Relaxed structures: SiC

One point defect at a time was put into SiC: C vacancy; C interstitial. The perfect cell has 54 atoms. Its lattice was held, and the atoms relaxed.

A neutral C interstitial in SiC (F-43m), 54-atom cell, spin-polarized, relaxed in PBEsol (GPAW):
{"group": "I-4m2", "cell": {"a": 9.258, "c": 13.093}, "sites": [["C", "4f", 0, 0.5, 0.0837], ["C", "4f", 0, 0.5, 0.6994], ["C", "8h", 0.1668, 0.3332, 0.25], ["C", "8i", 0, 0.165, 0.415], ["C", "8i", 0, 0.1663, 0.0837], ["C", "8i", 0, 0.1692, 0.7511], ["C", "16j", 0.1685, 0.3287, 0.5794], ["Si", "2b", 0, 0, 0.5], ["Si", "4e", 0, 0, 0.1669], ["Si", "8g", 0.1658, 0.1658, 0], ["Si", "8i", 0, 0.3169, 0.8488], ["Si", "8i", 0, 0.3316, 0.4976], ["Si", "8i", 0, 0.3332, 0.1669], ["Si", "16j", 0.1668, 0.1673, 0.6672]]}
